Relaxed structures: Y2ScInN4

The amount of C in Y2ScInN4 was varied, by putting it in place of one N atom (next to 3 In and 3 Y) in cells of 32 and 8 atoms. In each cell the atoms and the lattice relaxed.

C substituting for N (next to 3 In and 3 Y) in Y2ScInN4 (R3m), 25% C, spin-polarized, relaxed in PBEsol (VASP):
8
Lattice="0.5166 -2.8679 -1.6824 -0.5166 2.8679 -1.6824 10.6241 2.9007 1.6824" pbc="T T T"
N 1.425 -0.73 -1.682
Y 5.521 0.007 -1.682
Y 2.369 1.414 -1.682
C 6.726 2.199 -1.682
Sc 10.533 2.884 -1.682
N 4.02 0.724 0
In 8.178 1.473 0
N 9.296 3.648 0
